Relaxed structures: ZrTa2TiSi4

A uniaxial stress strained ZrTa2TiSi4 along [010]. Positive strain is tensile. Indices refer to the conventional cell of the ordered crystal (Pmm2). The atoms and the rest of the lattice relaxed, so that the only stress is the imposed one.

ZrTa2TiSi4 (Pmm2), relaxed in PBE (VASP):
{"group": "Pmm2", "cell": {"a": 3.641, "b": 7.631, "c": 4.666}, "sites": [["Si", "2g", 0, 0.2509, 0.5604], ["Si", "2h", 0.5, 0.244, 0.0761], ["Ta", "1a", 0, 0, 0.0267], ["Ta", "1c", 0.5, 0, 0.5308], ["Ti", "1d", 0.5, 0.5, 0.5371], ["Zr", "1b", 0, 0.5, 0.0382]]}

ZrTa2TiSi4 (Pmm2), -1.5% uniaxial strain along [010], relaxed in PBE (VASP):
{"group": "Pmm2", "cell": {"a": 3.683, "b": 7.516, "c": 4.661}, "sites": [["Si", "2g", 0, 0.251, 0.5535], ["Si", "2h", 0.5, 0.2442, 0.0616], ["Ta", "1a", 0, 0, 0.0415], ["Ta", "1c", 0.5, 0, 0.5434], ["Ti", "1d", 0.5, 0.5, 0.5454], ["Zr", "1b", 0, 0.5, 0.0454]]}

ZrTa2TiSi4 (Pmm2), -0.75% uniaxial strain along [010], relaxed in PBE (VASP):
{"group": "Pmm2", "cell": {"a": 3.661, "b": 7.573, "c": 4.665}, "sites": [["Si", "2g", 0, 0.251, 0.5568], ["Si", "2h", 0.5, 0.2442, 0.0707], ["Ta", "1a", 0, 0, 0.033], ["Ta", "1c", 0.5, 0, 0.5365], ["Ti", "1d", 0.5, 0.5, 0.5405], ["Zr", "1b", 0, 0.5, 0.041]]}

ZrTa2TiSi4 (Pmm2), +0.75% uniaxial strain along [010], relaxed in PBE (VASP):
{"group": "Pmm2", "cell": {"a": 3.621, "b": 7.687, "c": 4.667}, "sites": [["Si", "2g", 0, 0.2508, 0.5627], ["Si", "2h", 0.5, 0.244, 0.082], ["Ta", "1a", 0, 0, 0.0216], ["Ta", "1c", 0.5, 0, 0.5267], ["Ti", "1d", 0.5, 0.5, 0.5333], ["Zr", "1b", 0, 0.5, 0.035]]}

ZrTa2TiSi4 (Pmm2), +1.5% uniaxial strain along [010], relaxed in PBE (VASP):
{"group": "Pmm2", "cell": {"a": 3.598, "b": 7.744, "c": 4.672}, "sites": [["Si", "2g", 0, 0.251, 0.5658], ["Si", "2h", 0.5, 0.244, 0.0883], ["Ta", "1a", 0, 0, 0.0156], ["Ta", "1c", 0.5, 0, 0.5214], ["Ti", "1d", 0.5, 0.5, 0.5292], ["Zr", "1b", 0, 0.5, 0.0315]]}

ZrTa2TiSi4 (Pmm2), +1.5% uniaxial strain along [010], other dimensions held, relaxed in PBE (VASP):
{"group": "Pmm2", "cell": {"a": 3.642, "b": 7.744, "c": 4.665}, "sites": [["Si", "2g", 0, 0.2503, 0.5641], ["Si", "2h", 0.5, 0.2437, 0.0825], ["Ta", "1a", 0, 0, 0.0202], ["Ta", "1c", 0.5, 0, 0.5251], ["Ti", "1d", 0.5, 0.5, 0.5327], ["Zr", "1b", 0, 0.5, 0.0347]]}
